Relaxed structures: Ga4NP3

In Ga4NP3, every Ga atom was replaced by Al or In. Each began in the structure of Ga4NP3, and the atoms and the lattice relaxed within its symmetry.

Ga4NP3 (Amm2), relaxed in r2SCAN:
{"group": "Amm2", "cell": {"a": 3.695, "b": 7.407, "c": 10.439}, "sites": [["Ga", "2a", 0, 0, 0.5002], ["Ga", "2a", 0, 0, 0.9804], ["Ga", "4e", 0.5, 0.2241, 0.7612], ["N", "2b", 0.5, 0, 0.8731], ["P", "2b", 0.5, 0, 0.3724], ["P", "4d", 0, 0.2499, 0.1258]]}

Ga4NP3 (Amm2), relaxed in PBEsol:
{"group": "Amm2", "cell": {"a": 3.685, "b": 7.396, "c": 10.417}, "sites": [["Ga", "2a", 0, 0, 0.5003], ["Ga", "2a", 0, 0, 0.98], ["Ga", "4e", 0.5, 0.2237, 0.7614], ["N", "2b", 0.5, 0, 0.8736], ["P", "2b", 0.5, 0, 0.3719], ["P", "4d", 0, 0.2494, 0.1258]]}

Ga4NP3 (Amm2), relaxed in r2SCAN+rVV10:
{"group": "Amm2", "cell": {"a": 3.684, "b": 7.39, "c": 10.406}, "sites": [["Ga", "2a", 0, 0, 0.5003], ["Ga", "2a", 0, 0, 0.9801], ["Ga", "4e", 0.5, 0.224, 0.7613], ["N", "2b", 0.5, 0, 0.8734], ["P", "2b", 0.5, 0, 0.3722], ["P", "4d", 0, 0.2496, 0.1257]]}

Al4NP3 (Amm2), relaxed in r2SCAN:
{"group": "Amm2", "cell": {"a": 3.673, "b": 7.386, "c": 10.376}, "sites": [["Al", "2a", 0, 0, 0.5008], ["Al", "2a", 0, 0, 0.9766], ["Al", "4e", 0.5, 0.2189, 0.7636], ["N", "2b", 0.5, 0, 0.8724], ["P", "2b", 0.5, 0, 0.3702], ["P", "4d", 0, 0.2469, 0.1264]]}

Al4NP3 (Amm2), relaxed in r2SCAN+rVV10:
{"group": "Amm2", "cell": {"a": 3.665, "b": 7.377, "c": 10.357}, "sites": [["Al", "2a", 0, 0, 0.5009], ["Al", "2a", 0, 0, 0.9763], ["Al", "4e", 0.5, 0.2187, 0.7637], ["N", "2b", 0.5, 0, 0.8727], ["P", "2b", 0.5, 0, 0.37], ["P", "4d", 0, 0.2466, 0.1264]]}

In4NP3 (Amm2), relaxed in r2SCAN:
{"group": "Amm2", "cell": {"a": 4.011, "b": 8.062, "c": 11.362}, "sites": [["In", "2a", 0, 0, 0.5013], ["In", "2a", 0, 0, 0.9796], ["In", "4e", 0.5, 0.226, 0.7608], ["N", "2b", 0.5, 0, 0.8743], ["P", "2b", 0.5, 0, 0.3721], ["P", "4d", 0, 0.247, 0.1256]]}

In4NP3 (Amm2), relaxed in PBEsol:
{"group": "Amm2", "cell": {"a": 3.993, "b": 8.029, "c": 11.31}, "sites": [["In", "2a", 0, 0, 0.5017], ["In", "2a", 0, 0, 0.979], ["In", "4e", 0.5, 0.2259, 0.7608], ["N", "2b", 0.5, 0, 0.8744], ["P", "2b", 0.5, 0, 0.3721], ["P", "4d", 0, 0.2463, 0.1256]]}

In4NP3 (Amm2), relaxed in r2SCAN+rVV10:
{"group": "Amm2", "cell": {"a": 3.996, "b": 8.037, "c": 11.317}, "sites": [["In", "2a", 0, 0, 0.5014], ["In", "2a", 0, 0, 0.9793], ["In", "4e", 0.5, 0.2259, 0.7609], ["N", "2b", 0.5, 0, 0.8745], ["P", "2b", 0.5, 0, 0.3719], ["P", "4d", 0, 0.2466, 0.1255]]}

Al4NP3 (Amm2), held on the lattice of Ga4NP3, relaxed in r2SCAN:
{"group": "Amm2", "cell": {"a": 3.695, "b": 7.407, "c": 10.439}, "sites": [["Al", "2a", 0, 0, 0.5007], ["Al", "2a", 0, 0, 0.9768], ["Al", "4e", 0.5, 0.2191, 0.7634], ["N", "2b", 0.5, 0, 0.8719], ["P", "2b", 0.5, 0, 0.3708], ["P", "4d", 0, 0.2473, 0.1265]]}

Al4NP3 (Amm2), held on the lattice of Ga4NP3, relaxed in PBEsol:
{"group": "Amm2", "cell": {"a": 3.685, "b": 7.396, "c": 10.417}, "sites": [["Al", "2a", 0, 0, 0.5013], ["Al", "2a", 0, 0, 0.9753], ["Al", "4e", 0.5, 0.2185, 0.7637], ["N", "2b", 0.5, 0, 0.8728], ["P", "2b", 0.5, 0, 0.3702], ["P", "4d", 0, 0.2459, 0.1265]]}

Al4NP3 (Amm2), held on the lattice of Ga4NP3, relaxed in r2SCAN+rVV10:
{"group": "Amm2", "cell": {"a": 3.684, "b": 7.39, "c": 10.406}, "sites": [["Al", "2a", 0, 0, 0.5008], ["Al", "2a", 0, 0, 0.9764], ["Al", "4e", 0.5, 0.2189, 0.7635], ["N", "2b", 0.5, 0, 0.8722], ["P", "2b", 0.5, 0, 0.3705], ["P", "4d", 0, 0.2469, 0.1265]]}
